Relaxed structures: KSrCO3F

In KSrCO3F, every C atom was replaced by Si or Ge. Each began in the structure of KSrCO3F, and the atoms and the lattice relaxed within its symmetry.

KSrSiO3F (P-6m2), unstable to distortion according to a learned potential, relaxed in LDA (Quantum ESPRESSO):
{"group": "P-6m2", "cell": {"a": 5.504, "c": 4.508}, "sites": [["F", "1c", "1/3", "2/3", 0], ["K", "1e", "2/3", "1/3", 0], ["O", "3k", 0.3265, 0.1633, 0.5], ["Si", "1b", 0, 0, 0.5], ["Sr", "1d", "1/3", "2/3", 0.5]]}

KSrGeO3F (P-6m2), unstable to distortion according to a learned potential, relaxed in LDA (Quantum ESPRESSO):
{"group": "P-6m2", "cell": {"a": 5.65, "c": 4.497}, "sites": [["F", "1c", "1/3", "2/3", 0], ["Ge", "1b", 0, 0, 0.5], ["K", "1e", "2/3", "1/3", 0], ["O", "3k", 0.3436, 0.1718, 0.5], ["Sr", "1d", "1/3", "2/3", 0.5]]}

KSrSiO3F (P-6m2), held on the lattice of KSrCO3F, relaxed in PBEsol (VASP):
{"group": "P-6m2", "cell": {"a": 5.238, "c": 4.695}, "sites": [["F", "1c", "1/3", "2/3", 0], ["K", "1e", "2/3", "1/3", 0], ["O", "3k", 0.3433, 0.1716, 0.5], ["Si", "1b", 0, 0, 0.5], ["Sr", "1d", "1/3", "2/3", 0.5]]}

KSrSiO3F (P-6m2), held on the lattice of KSrCO3F, relaxed in LDA (Quantum ESPRESSO):
{"group": "P-6m2", "cell": {"a": 5.129, "c": 4.592}, "sites": [["F", "1c", "1/3", "2/3", 0], ["K", "1e", "2/3", "1/3", 0], ["O", "3k", 0.3453, 0.1727, 0.5], ["Si", "1b", 0, 0, 0.5], ["Sr", "1d", "1/3", "2/3", 0.5]]}
